Relaxed structures: GaBN2

In GaBN2, every Ga atom was replaced by Al, Sc or In. Each began in the structure of GaBN2, and the atoms and the lattice relaxed within its symmetry.

GaBN2 (R3m), relaxed in HSE06 (VASP):
{"group": "R3m", "cell": {"a": 2.882, "c": 14.245}, "sites": [["B", "3a", 0, 0, 0.9951], ["Ga", "3a", 0, 0, 0.4998], ["N", "3a", 0, 0, 0.365], ["N", "3a", 0, 0, 0.8902]]}

GaBN2 (R3m), relaxed in SCAN (VASP):
{"group": "R3m", "cell": {"a": 2.889, "c": 14.278}, "sites": [["B", "3a", 0, 0, 0.0052], ["Ga", "3a", 0, 0, 0.5003], ["N", "3a", 0, 0, 0.1096], ["N", "3a", 0, 0, 0.6349]]}

GaBN2 (R3m), relaxed in optB88-vdW (SIESTA):
{"group": "R3m", "cell": {"a": 2.921, "c": 14.454}, "sites": [["B", "3a", 0, 0, 0.9952], ["Ga", "3a", 0, 0, 0.4997], ["N", "3a", 0, 0, 0.3648], ["N", "3a", 0, 0, 0.8904]]}

AlBN2 (R3m), relaxed in HSE06 (VASP):
{"group": "R3m", "cell": {"a": 2.841, "c": 13.95}, "sites": [["Al", "3a", 0, 0, 0.501], ["B", "3a", 0, 0, 0.9955], ["N", "3a", 0, 0, 0.3667], ["N", "3a", 0, 0, 0.8868]]}

ScBN2 (R3m), unstable to distortion according to a learned potential, relaxed in HSE06 (VASP):
{"group": "R3m", "cell": {"a": 3.006, "c": 15.285}, "sites": [["B", "3a", 0, 0, 0.9936], ["N", "3a", 0, 0, 0.3616], ["N", "3a", 0, 0, 0.8954], ["Sc", "3a", 0, 0, 0.4994]]}

ScBN2 (R3m), unstable to distortion according to a learned potential, relaxed in SCAN (VASP):
{"group": "R3m", "cell": {"a": 3.008, "c": 15.346}, "sites": [["B", "3a", 0, 0, 0.0064], ["N", "3a", 0, 0, 0.1042], ["N", "3a", 0, 0, 0.6384], ["Sc", "3a", 0, 0, 0.501]]}

InBN2 (R3m), unstable to distortion according to a learned potential, relaxed in HSE06 (VASP):
{"group": "R3m", "cell": {"a": 3.062, "c": 15.421}, "sites": [["B", "3a", 0, 0, 0.9927], ["In", "3a", 0, 0, 0.4975], ["N", "3a", 0, 0, 0.3608], ["N", "3a", 0, 0, 0.8989]]}

InBN2 (R3m), unstable to distortion according to a learned potential, relaxed in SCAN (VASP):
{"group": "R3m", "cell": {"a": 3.07, "c": 15.487}, "sites": [["B", "3a", 0, 0, 0.9925], ["In", "3a", 0, 0, 0.4973], ["N", "3a", 0, 0, 0.3608], ["N", "3a", 0, 0, 0.8994]]}

InBN2 (R3m), unstable to distortion according to a learned potential, relaxed in optB88-vdW (SIESTA):
{"group": "R3m", "cell": {"a": 3.104, "c": 15.72}, "sites": [["B", "3a", 0, 0, 0.9929], ["In", "3a", 0, 0, 0.4972], ["N", "3a", 0, 0, 0.3603], ["N", "3a", 0, 0, 0.8996]]}

AlBN2 (R3m), held on the lattice of GaBN2, relaxed in HSE06 (VASP):
{"group": "R3m", "cell": {"a": 2.882, "c": 14.245}, "sites": [["Al", "3a", 0, 0, 0.5013], ["B", "3a", 0, 0, 0.9949], ["N", "3a", 0, 0, 0.3668], ["N", "3a", 0, 0, 0.8869]]}

AlBN2 (R3m), held on the lattice of GaBN2, relaxed in PBEsol (VASP):
{"group": "R3m", "cell": {"a": 2.881, "c": 14.287}, "sites": [["Al", "3a", 0, 0, 0.501], ["B", "3a", 0, 0, 0.995], ["N", "3a", 0, 0, 0.3666], ["N", "3a", 0, 0, 0.8874]]}

AlBN2 (R3m), held on the lattice of GaBN2, relaxed in r2SCAN (VASP):
{"group": "R3m", "cell": {"a": 2.894, "c": 14.297}, "sites": [["Al", "3a", 0, 0, 0.5014], ["B", "3a", 0, 0, 0.9947], ["N", "3a", 0, 0, 0.3672], ["N", "3a", 0, 0, 0.8867]]}

AlBN2 (R3m), held on the lattice of GaBN2, relaxed in SCAN (VASP):
{"group": "R3m", "cell": {"a": 2.889, "c": 14.278}, "sites": [["Al", "3a", 0, 0, 0.5015], ["B", "3a", 0, 0, 0.9946], ["N", "3a", 0, 0, 0.3672], ["N", "3a", 0, 0, 0.8867]]}
